Relaxed structures: TaB2

In TaB2, a fraction x of the Ta atoms was replaced by Mo. Every composition used one cell of 9 atoms with 3 of these sites, and the atoms and the lattice relaxed.

Ta2MoB6 (R-3m), relaxed in PBE (ABINIT):
{"group": "R-3m", "cell": {"a": 5.322, "c": 10.023}, "sites": [["B", "18g", 0, 0.3351, 0.5], ["Mo", "3a", 0, 0, 0], ["Ta", "6c", 0, 0, 0.3383]]}

Ta2MoB6 (R-3m), relaxed in rSCAN (VASP):
{"group": "R-3m", "cell": {"a": 5.297, "c": 10.026}, "sites": [["B", "18g", 0, 0.3353, 0.5], ["Mo", "3a", 0, 0, 0], ["Ta", "6c", 0, 0, 0.3391]]}

TaMo2B6 (R-3m), relaxed in PBE (ABINIT):
{"group": "R-3m", "cell": {"a": 5.31, "c": 9.923}, "sites": [["B", "18g", 0, 0.3288, 0.5], ["Mo", "6c", 0, 0, 0.3206], ["Ta", "3a", 0, 0, 0]]}

TaMo2B6 (R-3m), relaxed in rSCAN (VASP):
{"group": "R-3m", "cell": {"a": 5.293, "c": 9.902}, "sites": [["B", "18g", 0, 0.3286, 0.5], ["Mo", "6c", 0, 0, 0.3196], ["Ta", "3a", 0, 0, 0]]}
